Relaxed structures: Sr5SSe4

In Sr5SSe4 at 1 GPa, every S atom was replaced by O or Te. Each began in the structure of Sr5SSe4, and the atoms and the lattice relaxed at 1 GPa within its symmetry.

Sr5SSe4 (I4/mmm), at 1 GPa, relaxed in HSE06 (our DFT code):
{"group": "I4/mmm", "cell": {"a": 4.373, "c": 30.894}, "sites": [["S", "2b", 0, 0, 0.5], ["Se", "4e", 0, 0, 0.0992], ["Se", "4e", 0, 0, 0.3008], ["Sr", "2a", 0, 0, 0], ["Sr", "4e", 0, 0, 0.1998], ["Sr", "4e", 0, 0, 0.4023]]}

Sr5SSe4 (I4/mmm), at 1 GPa, relaxed in TM (VASP):
{"group": "I4/mmm", "cell": {"a": 4.352, "c": 30.754}, "sites": [["S", "2b", 0, 0, 0.5], ["Se", "4e", 0, 0, 0.0994], ["Se", "4e", 0, 0, 0.3008], ["Sr", "2a", 0, 0, 0], ["Sr", "4e", 0, 0, 0.1999], ["Sr", "4e", 0, 0, 0.4022]]}

Sr5SSe4 (I4/mmm), at 1 GPa, relaxed in revTPSS (VASP):
{"group": "I4/mmm", "cell": {"a": 4.376, "c": 30.917}, "sites": [["S", "2b", 0, 0, 0.5], ["Se", "4e", 0, 0, 0.0993], ["Se", "4e", 0, 0, 0.3008], ["Sr", "2a", 0, 0, 0], ["Sr", "4e", 0, 0, 0.1999], ["Sr", "4e", 0, 0, 0.4022]]}

Sr5SSe4 (I4/mmm), at 1 GPa, relaxed in optB88-vdW (CP2K):
{"group": "I4/mmm", "cell": {"a": 4.375, "c": 30.909}, "sites": [["S", "2b", 0, 0, 0.5], ["Se", "4e", 0, 0, 0.0993], ["Se", "4e", 0, 0, 0.3008], ["Sr", "2a", 0, 0, 0], ["Sr", "4e", 0, 0, 0.1999], ["Sr", "4e", 0, 0, 0.4024]]}

Sr5OSe4 (I4/mmm), at 1 GPa, relaxed in HSE06 (our DFT code):
{"group": "I4/mmm", "cell": {"a": 4.32, "c": 29.88}, "sites": [["O", "2b", 0, 0, 0.5], ["Se", "4e", 0, 0, 0.0966], ["Se", "4e", 0, 0, 0.3043], ["Sr", "2a", 0, 0, 0], ["Sr", "4e", 0, 0, 0.1996], ["Sr", "4e", 0, 0, 0.414]]}

Sr5OSe4 (I4/mmm), at 1 GPa, relaxed in PBEsol (our DFT code):
{"group": "I4/mmm", "cell": {"a": 4.27, "c": 29.568}, "sites": [["O", "2b", 0, 0, 0.5], ["Se", "4e", 0, 0, 0.0972], ["Se", "4e", 0, 0, 0.3044], ["Sr", "2a", 0, 0, 0], ["Sr", "4e", 0, 0, 0.1998], ["Sr", "4e", 0, 0, 0.4136]]}

Sr5OSe4 (I4/mmm), at 1 GPa, relaxed in r2SCAN (our DFT code):
{"group": "I4/mmm", "cell": {"a": 4.321, "c": 29.917}, "sites": [["O", "2b", 0, 0, 0.5], ["Se", "4e", 0, 0, 0.0967], ["Se", "4e", 0, 0, 0.3042], ["Sr", "2a", 0, 0, 0], ["Sr", "4e", 0, 0, 0.1996], ["Sr", "4e", 0, 0, 0.4136]]}

Sr5OSe4 (I4/mmm), at 1 GPa, relaxed in optB88-vdW (CP2K):
{"group": "I4/mmm", "cell": {"a": 4.32, "c": 29.94}, "sites": [["O", "2b", 0, 0, 0.5], ["Se", "4e", 0, 0, 0.0971], ["Se", "4e", 0, 0, 0.3043], ["Sr", "2a", 0, 0, 0], ["Sr", "4e", 0, 0, 0.1998], ["Sr", "4e", 0, 0, 0.4136]]}

Sr5TeSe4 (I4/mmm), at 1 GPa, relaxed in HSE06 (our DFT code):
{"group": "I4/mmm", "cell": {"a": 4.47, "c": 31.524}, "sites": [["Se", "4e", 0, 0, 0.1016], ["Se", "4e", 0, 0, 0.2987], ["Sr", "2a", 0, 0, 0], ["Sr", "4e", 0, 0, 0.2004], ["Sr", "4e", 0, 0, 0.3962], ["Te", "2b", 0, 0, 0.5]]}

Sr5TeSe4 (I4/mmm), at 1 GPa, relaxed in PBEsol (our DFT code):
{"group": "I4/mmm", "cell": {"a": 4.417, "c": 31.148}, "sites": [["Se", "4e", 0, 0, 0.1014], ["Se", "4e", 0, 0, 0.2987], ["Sr", "2a", 0, 0, 0], ["Sr", "4e", 0, 0, 0.2003], ["Sr", "4e", 0, 0, 0.3963], ["Te", "2b", 0, 0, 0.5]]}

Sr5TeSe4 (I4/mmm), at 1 GPa, relaxed in r2SCAN (our DFT code):
{"group": "I4/mmm", "cell": {"a": 4.474, "c": 31.552}, "sites": [["Se", "4e", 0, 0, 0.1016], ["Se", "4e", 0, 0, 0.2987], ["Sr", "2a", 0, 0, 0], ["Sr", "4e", 0, 0, 0.2004], ["Sr", "4e", 0, 0, 0.3962], ["Te", "2b", 0, 0, 0.5]]}

Sr5TeSe4 (I4/mmm), at 1 GPa, relaxed in TM (VASP):
{"group": "I4/mmm", "cell": {"a": 4.446, "c": 31.363}, "sites": [["Se", "4e", 0, 0, 0.1013], ["Se", "4e", 0, 0, 0.2987], ["Sr", "2a", 0, 0, 0], ["Sr", "4e", 0, 0, 0.2003], ["Sr", "4e", 0, 0, 0.3963], ["Te", "2b", 0, 0, 0.5]]}

Sr5TeSe4 (I4/mmm), at 1 GPa, relaxed in revTPSS (VASP):
{"group": "I4/mmm", "cell": {"a": 4.471, "c": 31.535}, "sites": [["Se", "4e", 0, 0, 0.1014], ["Se", "4e", 0, 0, 0.2987], ["Sr", "2a", 0, 0, 0], ["Sr", "4e", 0, 0, 0.2003], ["Sr", "4e", 0, 0, 0.3963], ["Te", "2b", 0, 0, 0.5]]}

Sr5TeSe4 (I4/mmm), at 1 GPa, relaxed in optB88-vdW (CP2K):
{"group": "I4/mmm", "cell": {"a": 4.473, "c": 31.547}, "sites": [["Se", "4e", 0, 0, 0.1015], ["Se", "4e", 0, 0, 0.2987], ["Sr", "2a", 0, 0, 0], ["Sr", "4e", 0, 0, 0.2003], ["Sr", "4e", 0, 0, 0.3962], ["Te", "2b", 0, 0, 0.5]]}
